Relaxed structures: In3GaSe3S

In a sheet of In3GaSe3S, one Ga atom in 4 was replaced by Zn, Sn or Pb. All runs used one cell of 32 atoms, in which the atoms and the in-plane lattice relaxed.

A sheet of In3GaSe3S, relaxed in r2SCAN:
32
Lattice="-7.8541 -6.804 0 7.8541 -6.804 0 0 0 18.286" pbc="T T F"
Se -5.891 -5.568 6.549
Se -1.964 -5.568 6.549
Se 1.964 -5.568 6.549
Se 5.891 -5.568 6.549
S -3.927 -9.181 6.579
S 0 -9.181 6.579
S 3.927 -9.181 6.579
S 0 -2.377 6.579
Ga 0 -11.271 7.651
In -5.891 -7.995 7.702
In -1.964 -7.995 7.702
In 1.964 -7.995 7.702
In 5.891 -7.995 7.702
Ga -3.927 -4.467 7.651
Ga 0 -4.467 7.651
Ga 3.927 -4.467 7.651
In 0 -11.311 10.294
In -3.927 -4.507 10.294
In 0 -4.507 10.294
In 3.927 -4.507 10.294
In -5.891 -7.958 10.479
In -1.964 -7.958 10.479
In 1.964 -7.958 10.479
In 5.891 -7.958 10.479
Se -5.891 -5.624 11.645
Se -1.964 -5.624 11.645
Se 1.964 -5.624 11.645
Se 5.891 -5.624 11.645
Se -3.927 -9.115 11.763
Se 0 -9.115 11.763
Se 3.927 -9.115 11.763
Se 0 -2.311 11.763

A sheet of In3GaSe3S, relaxed in r2SCAN+rVV10:
32
Lattice="-7.8027 -6.7597 0 7.8027 -6.7597 0 0 0 18.286" pbc="T T F"
Se -5.852 -5.534 6.545
Se -1.951 -5.534 6.545
Se 1.951 -5.534 6.545
Se 5.852 -5.534 6.545
S -3.901 -9.119 6.572
S 0 -9.119 6.572
S 3.901 -9.119 6.572
S 0 -2.36 6.572
Ga 0 -11.198 7.653
In -5.852 -7.943 7.71
In -1.951 -7.943 7.71
In 1.951 -7.943 7.71
In 5.852 -7.943 7.71
Ga -3.901 -4.438 7.653
Ga 0 -4.438 7.653
Ga 3.901 -4.438 7.653
In 0 -11.236 10.286
In -3.901 -4.477 10.286
In 0 -4.477 10.286
In 3.901 -4.477 10.286
In -5.852 -7.908 10.476
In -1.951 -7.908 10.476
In 1.951 -7.908 10.476
In 5.852 -7.908 10.476
Se -5.852 -5.586 11.649
Se -1.951 -5.586 11.649
Se 1.951 -5.586 11.649
Se 5.852 -5.586 11.649
Se -3.901 -9.057 11.77
Se 0 -9.057 11.77
Se 3.901 -9.057 11.77
Se 0 -2.298 11.77

Zn substituting for Ga in a sheet of In3GaSe3S, 1 in 4, spin-polarized, relaxed in r2SCAN:
32
Lattice="-7.892 -6.8323 0 7.892 -6.8323 0 0 0 18.286" pbc="T T F"
S -3.955 -9.229 6.584
S 0 -9.222 6.61
S 3.955 -9.229 6.584
Se -5.931 -5.566 6.557
Se -2.033 -5.628 6.633
Se 2.033 -5.628 6.633
Se 5.931 -5.566 6.557
S 0 -2.302 6.64
Zn 0 -4.484 7.411
Ga 0 -11.32 7.669
In -1.99 -8.059 7.714
In 1.99 -8.059 7.714
In -5.901 -7.999 7.698
In 5.901 -7.999 7.698
Ga -3.973 -4.479 7.662
Ga 3.973 -4.479 7.662
In 0 -4.542 10.246
In 0 -11.37 10.32
In -3.988 -4.508 10.301
In 3.988 -4.508 10.301
In -5.878 -7.962 10.469
In -1.979 -8.04 10.486
In 1.979 -8.04 10.486
In 5.878 -7.962 10.469
Se -1.978 -5.657 11.57
Se 1.978 -5.657 11.57
Se -5.922 -5.648 11.682
Se 5.922 -5.648 11.682
Se 0 -2.316 11.665
Se -3.955 -9.153 11.795
Se 0 -9.159 11.785
Se 3.955 -9.153 11.795

Zn substituting for Ga in a sheet of In3GaSe3S, 1 in 4, spin-polarized, relaxed in PBEsol:
32
Lattice="-7.8222 -6.7716 0 7.8222 -6.7716 0 0 0 18.286" pbc="T T F"
Se -5.879 -5.517 6.544
Se 5.879 -5.517 6.544
S -3.921 -9.143 6.574
S 0 -9.138 6.605
S 3.921 -9.143 6.574
Se -2.012 -5.577 6.636
Se 2.012 -5.577 6.636
S 0 -2.279 6.638
Zn 0 -4.439 7.444
Ga 0 -11.222 7.679
In -1.974 -7.991 7.728
In 1.974 -7.991 7.728
In -5.846 -7.923 7.711
In 5.846 -7.923 7.711
Ga -3.942 -4.438 7.672
Ga 3.942 -4.438 7.672
In 0 -4.504 10.184
In 0 -11.27 10.311
In -3.957 -4.467 10.295
In 3.957 -4.467 10.295
In -1.965 -7.972 10.482
In 1.965 -7.972 10.482
In -5.825 -7.89 10.463
In 5.825 -7.89 10.463
Se -1.952 -5.599 11.561
Se 1.952 -5.599 11.561
Se -5.872 -5.594 11.695
Se 5.872 -5.594 11.695
Se 0 -2.312 11.656
Se -3.923 -9.077 11.808
Se 0 -9.084 11.794
Se 3.923 -9.077 11.808

Zn substituting for Ga in a sheet of In3GaSe3S, 1 in 4, spin-polarized, relaxed in r2SCAN+rVV10:
32
Lattice="-7.8429 -6.7901 0 7.8429 -6.7901 0 0 0 18.286" pbc="T T F"
S -3.93 -9.169 6.576
S 0 -9.164 6.606
S 3.93 -9.169 6.576
Se -2.02 -5.595 6.634
Se 2.02 -5.595 6.634
Se -5.894 -5.534 6.553
Se 5.894 -5.534 6.553
S 0 -2.284 6.634
Zn 0 -4.456 7.42
Ga 0 -11.252 7.672
In -1.978 -8.012 7.721
In 1.978 -8.012 7.721
In -5.863 -7.949 7.706
In 5.863 -7.949 7.706
Ga -3.95 -4.45 7.664
Ga 3.95 -4.45 7.664
In 0 -4.515 10.236
In 0 -11.3 10.313
In -3.966 -4.477 10.294
In 3.966 -4.477 10.294
In -1.968 -7.994 10.483
In 1.968 -7.994 10.483
In -5.839 -7.912 10.465
In 5.839 -7.912 10.465
Se -1.966 -5.621 11.569
Se 1.966 -5.621 11.569
Se -5.886 -5.611 11.686
Se 5.886 -5.611 11.686
Se 0 -2.302 11.668
Se -3.931 -9.099 11.804
Se 0 -9.105 11.79
Se 3.931 -9.099 11.804

Sn substituting for Ga in a sheet of In3GaSe3S, 1 in 4, relaxed in r2SCAN:
32
Lattice="-7.9641 -6.841 0 7.9641 -6.841 0 0 0 18.286" pbc="T T F"
Se -2.277 -5.735 6.415
Se 2.277 -5.735 6.415
S 0 -2.25 6.525
S -4.012 -9.259 6.616
S 4.012 -9.259 6.616
S 0 -9.203 6.613
Se -6.013 -5.572 6.569
Se 6.013 -5.572 6.569
Sn 0 -4.616 7.494
Ga 0 -11.316 7.665
In -2.033 -8.071 7.697
In 2.033 -8.071 7.697
In -5.971 -8.005 7.712
In 5.971 -8.005 7.712
Ga -4.039 -4.524 7.658
Ga 4.039 -4.524 7.658
In 0 -11.359 10.308
In -3.983 -4.536 10.3
In 3.983 -4.536 10.3
In -5.981 -7.984 10.496
In -1.99 -7.99 10.478
In 1.99 -7.99 10.478
In 5.981 -7.984 10.496
In 0 -4.491 10.461
Se -5.973 -5.634 11.643
Se 5.973 -5.634 11.643
Se -3.984 -9.151 11.734
Se 3.984 -9.151 11.734
Se 0 -9.132 11.748
Se -2.03 -5.664 11.681
Se 2.03 -5.664 11.681
Se 0 -2.23 11.836

Sn substituting for Ga in a sheet of In3GaSe3S, 1 in 4, relaxed in PBEsol:
32
Lattice="-7.873 -6.7961 0 7.873 -6.7961 0 0 0 18.286" pbc="T T F"
Se -2.218 -5.699 6.43
Se 2.218 -5.699 6.43
S 0 -2.18 6.502
S -3.964 -9.189 6.602
S 3.964 -9.189 6.602
S 0 -9.145 6.6
Se -5.924 -5.528 6.551
Se 5.924 -5.528 6.551
Sn 0 -4.534 7.506
Ga 0 -11.245 7.663
In -2.002 -8.024 7.717
In 2.002 -8.024 7.717
In -5.892 -7.93 7.715
In 5.892 -7.93 7.715
Ga -3.98 -4.48 7.671
Ga 3.98 -4.48 7.671
In 0 -11.293 10.292
In -3.937 -4.509 10.295
In 3.937 -4.509 10.295
In 0 -4.493 10.447
In -1.968 -7.95 10.478
In 1.968 -7.95 10.478
In -5.907 -7.935 10.477
In 5.907 -7.935 10.477
Se -5.905 -5.605 11.651
Se -2.013 -5.639 11.695
Se 2.013 -5.639 11.695
Se 5.905 -5.605 11.651
Se -3.943 -9.104 11.75
Se 0 -9.094 11.762
Se 3.943 -9.104 11.75
Se 0 -2.238 11.813

Sn substituting for Ga in a sheet of In3GaSe3S, 1 in 4, relaxed in r2SCAN+rVV10:
32
Lattice="-7.9146 -6.784 0 7.9146 -6.784 0 0 0 18.286" pbc="T T F"
Se -2.27 -5.685 6.396
Se 2.27 -5.685 6.396
S 0 -2.272 6.529
S -3.986 -9.179 6.609
S 3.986 -9.179 6.609
S 0 -9.123 6.601
Se -5.98 -5.538 6.566
Se 5.98 -5.538 6.566
Sn 0 -4.617 7.519
Ga 0 -11.224 7.666
In -5.94 -7.955 7.724
In -2.018 -7.997 7.697
In 2.018 -7.997 7.697
In 5.94 -7.955 7.724
Ga -4.016 -4.49 7.657
Ga 4.016 -4.49 7.657
In 0 -11.258 10.299
In -3.956 -4.495 10.29
In 3.956 -4.495 10.29
In -5.951 -7.919 10.497
In -1.975 -7.914 10.468
In 1.975 -7.914 10.468
In 5.951 -7.919 10.497
In 0 -4.428 10.466
Se -5.935 -5.578 11.645
Se 5.935 -5.578 11.645
Se -3.955 -9.07 11.736
Se 3.955 -9.07 11.736
Se -2.017 -5.607 11.687
Se 2.017 -5.607 11.687
Se 0 -9.049 11.751
Se 0 -2.195 11.872

Pb substituting for Ga in a sheet of In3GaSe3S, 1 in 4, relaxed in r2SCAN:
32
Lattice="-7.9581 -6.8648 0 7.9581 -6.8648 0 0 0 18.286" pbc="T T F"
Se -2.31 -5.802 6.371
Se 2.31 -5.802 6.371
S 0 -2.126 6.434
S -4.029 -9.301 6.632
S 4.029 -9.301 6.632
S 0 -9.23 6.625
Se -6.008 -5.563 6.577
Se 6.008 -5.563 6.577
Pb 0 -4.596 7.52
Ga -4.01 -4.553 7.649
Ga 4.01 -4.553 7.649
Ga 0 -11.336 7.676
In -2.047 -8.097 7.69
In 2.047 -8.097 7.69
In -5.992 -8.008 7.688
In 5.992 -8.008 7.688
In 0 -11.399 10.314
In -3.97 -4.566 10.294
In 3.97 -4.566 10.294
In -5.982 -8.012 10.474
In -1.991 -8.024 10.474
In 1.991 -8.024 10.474
In 5.982 -8.012 10.474
In 0 -4.535 10.607
Se -5.966 -5.662 11.634
Se 5.966 -5.662 11.634
Se -3.992 -9.195 11.715
Se 0 -9.167 11.747
Se 3.992 -9.195 11.715
Se -2.065 -5.72 11.734
Se 2.065 -5.72 11.734
Se 0 -2.214 11.857

Pb substituting for Ga in a sheet of In3GaSe3S, 1 in 4, relaxed in PBEsol:
32
Lattice="-7.878 -6.8013 0 7.878 -6.8013 0 0 0 18.286" pbc="T T F"
Se -2.274 -5.744 6.374
Se 2.274 -5.744 6.374
S 0 -2.109 6.435
S -3.984 -9.208 6.616
S 3.984 -9.208 6.616
S 0 -9.145 6.61
Se -5.939 -5.517 6.561
Se 5.939 -5.517 6.561
Pb 0 -4.549 7.546
Ga 0 -11.239 7.676
In -2.02 -8.023 7.703
In 2.02 -8.023 7.703
In -5.925 -7.933 7.698
In 5.925 -7.933 7.698
Ga -3.967 -4.504 7.66
Ga 3.967 -4.504 7.66
In 0 -11.296 10.298
In -3.931 -4.52 10.285
In 3.931 -4.52 10.285
In -1.97 -7.953 10.466
In 1.97 -7.953 10.466
In -5.919 -7.94 10.462
In 5.919 -7.94 10.462
In 0 -4.495 10.596
Se -5.905 -5.609 11.642
Se 5.905 -5.609 11.642
Se -3.952 -9.113 11.728
Se 3.952 -9.113 11.728
Se -2.052 -5.668 11.741
Se 2.052 -5.668 11.741
Se 0 -9.091 11.756
Se 0 -2.19 11.86

Pb substituting for Ga in a sheet of In3GaSe3S, 1 in 4, relaxed in r2SCAN+rVV10:
32
Lattice="-7.903 -6.8158 0 7.903 -6.8158 0 0 0 18.286" pbc="T T F"
Se -2.29 -5.761 6.362
Se 2.29 -5.761 6.362
S 0 -2.12 6.427
S -4 -9.233 6.626
S 0 -9.161 6.615
S 4 -9.233 6.626
Se -5.966 -5.528 6.573
Se 5.966 -5.528 6.573
Pb 0 -4.57 7.535
Ga 0 -11.256 7.677
In -5.953 -7.956 7.696
In -2.03 -8.036 7.697
In 2.03 -8.036 7.697
In 5.953 -7.956 7.696
Ga -3.978 -4.522 7.651
Ga 3.978 -4.522 7.651
In 0 -11.314 10.305
In -3.939 -4.533 10.286
In 3.939 -4.533 10.286
In -5.945 -7.957 10.471
In -1.976 -7.962 10.469
In 1.976 -7.962 10.469
In 5.945 -7.957 10.471
In 0 -4.497 10.604
Se -5.924 -5.619 11.636
Se 5.924 -5.619 11.636
Se -3.964 -9.13 11.718
Se 3.964 -9.13 11.718
Se -2.052 -5.676 11.744
Se 2.052 -5.676 11.744
Se 0 -9.102 11.753
Se 0 -2.194 11.874
